Relaxed structures: In7P4As3

One point defect at a time was put into In7P4As3: In vacancy (site 1 of 7); As-on-In antisite (site 4 of 7). The perfect cell has 42 atoms. Its lattice was held, and the atoms relaxed.

In7P4As3 (Cm), relaxed in r2SCAN:
{"group": "Cm", "cell": {"a": 18.459, "b": 4.239, "c": 10.374, "beta": 111.96}, "sites": [["As", "2a", 0.2139, 0.5, 0.3953], ["As", "2a", 0.2859, 0, 0.1066], ["As", "2a", 0.3582, 0.5, 0.8187], ["In", "2a", 0.0024, 0, 0.0048], ["In", "2a", 0.0707, 0.5, 0.7165], ["In", "2a", 0.1404, 0, 0.434], ["In", "2a", 0.2108, 0.5, 0.1396], ["In", "2a", 0.2826, 0, 0.8508], ["In", "2a", 0.3612, 0.5, 0.5672], ["In", "2a", 0.4317, 0, 0.2868], ["P", "2a", 0.0009, 0, 0.2513], ["P", "2a", 0.07, 0.5, 0.964], ["P", "2a", 0.1401, 0, 0.6809], ["P", "2a", 0.431, 0, 0.5336]]}

A neutral In vacancy (site 1 of 7) in In7P4As3 (Cm), 42-atom cell, spin-polarized, relaxed in r2SCAN:
41
Lattice="3.8825 0 -9.6202 -9.2294 -6.3588 -0.0035 -9.2294 6.3588 -0.0035" pbc="T T T"
In -5.303 -2.16 -9.592
In -5.303 2.16 -9.592
As -0.494 -2.14 -8.606
As -9.736 0 -8.615
As -0.494 2.14 -8.606
In -11.324 -2.096 -8.347
In -1.987 0 -8.26
In -11.324 2.096 -8.347
P 2.951 0 -7.412
P -6.318 -2.129 -7.213
P -6.318 2.129 -7.213
In -7.696 -4.301 -6.881
In -7.729 0 -6.876
In -7.696 4.301 -6.881
As -12.175 -2.103 -5.844
As -2.903 0 -5.767
As -12.175 2.103 -5.844
In -4.449 -2.122 -5.45
In -13.769 0 -5.544
In -4.449 2.122 -5.45
P -8.682 -4.246 -4.485
P -8.688 0 -4.489
P -8.682 4.246 -4.485
In -10.115 -2.124 -4.177
In -10.115 2.124 -4.177
In -0.875 0 -4.027
P -14.659 0 -3.112
P -5.361 -2.104 -3.047
P -5.361 2.104 -3.047
In -6.836 -4.229 -2.678
In -6.809 0 -2.715
In -6.836 4.229 -2.678
As -11.152 -2.122 -1.749
As -11.152 2.122 -1.749
In -12.691 0 -1.469
As -1.624 0 -1.471
In -3.345 -2.03 -1.426
In -3.345 2.03 -1.426
P -7.911 -4.336 -0.366
P -7.911 4.336 -0.366
P -7.798 0 -0.333

A neutral In vacancy (site 1 of 7) in In7P4As3 (Cm), 42-atom cell, spin-polarized, relaxed in PBEsol:
41
Lattice="3.8633 0 -9.5776 -9.186 -6.333 -0.0043 -9.186 6.333 -0.0043" pbc="T T T"
In -5.252 -2.16 -9.559
In -5.252 2.16 -9.559
As -0.501 -2.146 -8.573
As -9.707 0 -8.591
As -0.501 2.146 -8.573
In -11.32 -2.077 -8.348
In -11.32 2.077 -8.348
In -1.971 0 -8.209
P 2.943 0 -7.466
P -6.286 -2.121 -7.189
P -6.286 2.121 -7.189
In -7.658 -4.29 -6.86
In -7.695 0 -6.858
In -7.658 4.29 -6.86
As -12.125 -2.09 -5.832
As -12.125 2.09 -5.832
As -2.875 0 -5.712
In -13.735 0 -5.543
In -4.438 -2.111 -5.418
In -4.438 2.111 -5.418
P -8.63 -4.23 -4.468
P -8.637 0 -4.472
P -8.63 4.23 -4.468
In -10.064 -2.117 -4.17
In -10.064 2.117 -4.17
In -0.858 0 -3.955
P -14.614 0 -3.114
P -5.315 -2.094 -3.011
P -5.315 2.094 -3.011
In -6.768 0 -2.694
In -6.813 -4.201 -2.639
In -6.813 4.201 -2.639
As -11.092 -2.108 -1.746
As -11.092 2.108 -1.746
In -12.648 0 -1.485
In -3.289 -2.001 -1.409
In -3.289 2.001 -1.409
As -1.486 0 -1.346
P -7.965 -4.397 -0.371
P -7.965 4.397 -0.371
P -7.755 0 -0.322

A neutral As-on-In antisite (site 4 of 7) in In7P4As3 (Cm), 42-atom cell, relaxed in r2SCAN:
42
Lattice="3.8825 0 -9.6202 -9.2294 -6.3588 -0.0035 -9.2294 6.3588 -0.0035" pbc="T T T"
In -5.335 -2.12 -9.579
In -14.533 -0.004 -9.564
In -5.304 2.124 -9.561
As -0.445 -2.12 -8.621
As -9.71 0.002 -8.598
As -0.48 2.117 -8.594
In -11.221 -2.12 -8.28
In -1.991 -0.004 -8.297
In -11.22 2.124 -8.301
P -6.316 -2.12 -7.205
P -15.529 0.008 -7.202
P -6.3 2.112 -7.199
In -7.727 -4.239 -6.854
In -7.727 0 -6.854
In -7.694 4.239 -6.86
As -12.161 -2.12 -5.824
As -2.932 -0.014 -5.834
As -12.161 2.134 -5.837
In -13.658 0.007 -5.451
In -4.453 -2.12 -5.45
In -4.428 2.113 -5.447
P -8.714 -4.251 -4.486
P -8.714 0.012 -4.486
P -8.679 4.239 -4.489
In -10.114 -2.12 -4.167
In -0.892 -0.02 -4.168
In -10.122 2.14 -4.171
P -5.432 -2.12 -3.086
P -14.631 0.01 -3.078
P -5.402 2.11 -3.075
In -6.837 -4.24 -2.737
In -6.837 0.001 -2.737
In -6.808 4.239 -2.729
As -11.155 -2.12 -1.752
As -1.912 -0.037 -1.723
As -11.142 2.156 -1.727
As -3.442 -2.12 -1.443
In -12.666 0.016 -1.437
In -3.437 2.104 -1.434
P -7.801 -4.232 -0.353
P -7.801 -0.007 -0.353
P -7.787 4.239 -0.349

A neutral As-on-In antisite (site 4 of 7) in In7P4As3 (Cm), 42-atom cell, relaxed in PBEsol:
42
Lattice="3.8633 0 -9.5776 -9.186 -6.333 -0.0043 -9.186 6.333 -0.0043" pbc="T T T"
In -5.313 -2.111 -9.528
In -14.471 -0.008 -9.524
In -5.285 2.119 -9.52
As -0.449 -2.111 -8.591
As -9.663 0.001 -8.559
As -0.477 2.11 -8.555
In -1.988 -0.001 -8.268
In -11.173 2.112 -8.272
In -11.174 -2.111 -8.248
P -6.282 -2.111 -7.162
P -15.458 0.008 -7.172
P -6.272 2.103 -7.168
In -7.688 -4.221 -6.822
In -7.688 -0.001 -6.822
In -7.657 4.222 -6.837
As -12.102 -2.111 -5.797
As -2.916 -0.011 -5.81
As -12.102 2.122 -5.814
In -4.425 -2.111 -5.417
In -13.596 0.005 -5.427
In -4.41 2.106 -5.423
P -8.666 -4.232 -4.464
P -8.666 0.01 -4.464
P -8.635 4.222 -4.476
In -0.881 -0.02 -4.155
In -10.067 2.131 -4.159
In -10.059 -2.111 -4.148
P -5.39 -2.111 -3.054
P -14.566 0.009 -3.065
P -5.38 2.102 -3.061
In -6.802 -4.224 -2.719
In -6.802 0.002 -2.719
In -6.778 4.222 -2.72
As -11.102 -2.111 -1.744
As -1.91 -0.042 -1.722
As -11.096 2.153 -1.727
As -3.43 -2.111 -1.441
In -12.609 0.015 -1.435
In -3.423 2.096 -1.431
P -7.774 -4.217 -0.354
P -7.774 -0.005 -0.354
P -7.755 4.222 -0.353
